Relaxed structures from a DFT study of Ti on Zr's site in PbZrO3 (Pbam)

They can include metastable forms and reference structures, such as a clean host or a free molecule. Learned potentials proposed many of the starting structures, and made any amorphous part.

A periodic cell (48 O, 16 Pb and 16 Zr atoms), relaxed in DD-RSH-CAM:
80
Lattice="-5.9157 0 8.2202 5.9157 0 8.2202 0 11.8259 0" pbc="T T T"
O 0.224 2.821 2.026
O -0.03 5.905 1.982
O -0.22 8.997 2.013
Zr 1.4 4.504 2.072
Zr -1.433 7.356 2.076
O -0.003 0.013 2.385
Pb 1.076 1.514 4.071
O -1.32 1.755 4.102
Pb -1.808 4.085 4.112
O 1.727 4.439 4.106
O -1.756 7.377 4.11
Pb 1.787 7.755 4.126
O 1.309 10.078 4.112
Pb -1.092 10.332 4.187
O -0.011 11.819 5.811
O -2.753 3.083 6.12
O 3.163 3.091 6.124
Zr 1.421 4.485 6.144
Zr -1.423 7.32 6.143
O -3.198 8.729 6.132
O 2.715 8.734 6.14
O -2.948 11.82 6.089
O 2.966 11.824 6.109
Zr -1.541 1.439 6.19
Zr 4.365 1.439 6.193
O 0.215 2.822 6.199
O 0.01 5.924 6.226
O -0.243 9.011 6.171
Zr -4.375 10.414 6.188
Zr 1.545 10.424 6.19
O -2.963 5.905 6.505
O 2.942 5.925 6.501
O -1.219 1.459 8.222
O 4.694 1.48 8.225
Pb -4.77 1.838 8.234
Pb 1.156 1.836 8.226
O -4.279 4.159 8.217
O 1.636 4.163 8.222
Pb -4.049 7.433 8.208
Pb 1.873 7.411 8.176
O -1.646 7.665 8.215
O 4.266 7.669 8.214
Pb -1.162 9.996 8.219
Pb 4.753 9.99 8.215
O -4.697 10.354 8.218
O 1.205 10.351 8.216
Pb -1.884 4.427 8.267
Pb 4.039 4.411 8.295
O -2.967 5.915 9.915
O 2.946 5.911 9.915
O -0.036 5.899 10.211
O -0.23 9.007 10.244
O -2.977 0.009 10.336
O 2.934 0.011 10.333
Zr -1.546 1.411 10.256
Zr 4.357 1.408 10.256
O 0.219 2.821 10.25
O -2.728 3.102 10.305
O 3.186 3.104 10.287
Zr 1.395 4.5 10.299
Zr -1.428 7.351 10.3
O -3.187 8.732 10.295
O 2.735 8.738 10.309
Zr -4.391 10.403 10.257
Zr 1.533 10.396 10.253
O -0.012 11.824 10.622
Pb 1.076 1.501 12.332
O -1.323 1.749 12.334
Pb -1.814 4.079 12.318
O 1.735 4.443 12.325
O -1.757 7.384 12.33
Pb 1.786 7.75 12.345
O 1.31 10.08 12.331
Pb -1.089 10.338 12.36
O 0.002 0.006 14.037
O 0.214 2.816 14.407
Zr 1.411 4.487 14.366
O 0.007 5.921 14.43
Zr -1.416 7.324 14.362
O -0.24 9.012 14.408
